Trigonal NaMnInF6 from first principles

The starting structure is that of LiMnGaF6 (P321), with Ga replaced by In, and Li replaced by Na.

Method
VASP relaxed the atoms and the lattice in PBE+U, with PBE PAW potentials (F, Na_pv, Mn_pv, In_d), a 520 eV cutoff, Gaussian smearing of 0.05 eV, U = 3.9 eV on Mn d and 3×3×5 k-points along the computed cell's own vectors. r2SCAN was run once at that geometry, with no U, from the same starting spins. The spins are collinear and spin–orbit coupling is left out, so no moment has an orbital part. An atom's moment is the part within a sphere round it, so the atoms' moments needn't add up to the cell's. In a test, such moments on V to Ni lay typically 0.2 to 0.4 μB from measured ordered moments. In a test, a search of spin orders like the one below ended with antiparallel spins for three in four known antiferromagnets, and with parallel ones for seven in eight ferromagnets.

Computing times, on virtual CPUs of a shared server
Method | k-points | Work | Runs | Total CPU time
PBE+U (VASP) | 3×3×5 | 1 cell of 27 atoms, relaxed | 3 | 1.9 h
r2SCAN (VASP) | 3×3×5 | 1 cell of 27 atoms, fixed geometry | 1 | 82 min
A total includes any relaxation, mostly from another method's geometry, and further runs for band edges, spin states, other properties or references, whose cells and meshes can differ.

The PBE+U formation energy is against the pure elements, each relaxed by the same method but with no U on Mn. It includes the fitted corrections of Wang et al. (2021) that the Materials Project uses: −0.462 eV for each F and −1.668 eV for each Mn. In a test on known compounds, such values lay typically 0.05 eV per atom from measured enthalpies, and over 0.18 in one case of ten. It doesn't show whether the crystal is stable against other compounds.

Structure
The crystal is trigonal (P321). Its 27-atom cell in POSCAR format:
NaMnInF6
1.0
9.4924 0 0
-4.7462 8.2207 0
0 0 4.9842
F Na Mn In
18 3 3 3
Direct
0.0884 0.8703 0.7796
0.1297 0.2181 0.7796
0.7819 0.9116 0.7796
0.2181 0.1297 0.2204
0.9116 0.7819 0.2204
0.8703 0.0884 0.2204
0.4479 0.5675 0.7406
0.4325 0.8803 0.7406
0.1197 0.5521 0.7406
0.8803 0.4325 0.2594
0.5521 0.1197 0.2594
0.5675 0.4479 0.2594
0.2099 0.7548 0.264
0.2452 0.4551 0.264
0.5449 0.7901 0.264
0.4551 0.2452 0.736
0.7901 0.5449 0.736
0.7548 0.2099 0.736
0.3004 0 0.5
0 0.3004 0.5
0.6996 0.6996 0.5
0.6397 0 0
0 0.6397 0
0.3603 0.3603 0
0 0 0
0.3333 0.6667 0.5027
0.6667 0.3333 0.4973

Spin moments in μB, in the same order of atoms:
PBE+U: 0.02 0.02 0.02 0.02 0.02 0.02 0.02 0.02 0.02 0.02 0.02 0.02 0.02 0.02 0.02 0.02 0.02 0.02 0.00 0.00 0.00 4.69 4.69 4.69 0.00 0.02 0.02
r2SCAN: 0.02 0.02 0.02 0.02 0.02 0.02 0.02 0.02 0.02 0.02 0.02 0.02 0.02 0.02 0.02 0.02 0.02 0.02 0.00 0.00 0.00 4.64 4.64 4.64 0.01 0.02 0.02

Results
Property | Method and value
Net spin moment of the 27-atom cell | PBE+U gives 15.00 μB, r2SCAN gives 14.99 μB
Formation energy | PBE+U gives −2.942 eV/atom
Volume | PBE+U gives 14.41 Å³ per atom

In PBE+U the state given has parallel spins, and a gap at the computed k-points. Its spins started with sizes of 5 μB on Mn. The crystal was first relaxed from a start with parallel spins, and one other pattern of signs was then tried at that geometry. The first state is the one given. The other had antiparallel spins that don't cancel, with a net moment of 5.00 μB for this cell, and lay within 1 meV per atom of Mn of it, above or below. So small a difference leaves the true order open. The relaxation kept the symmetry of the atoms and their starting spins. Any distortions of under 0.02 Å were then averaged out.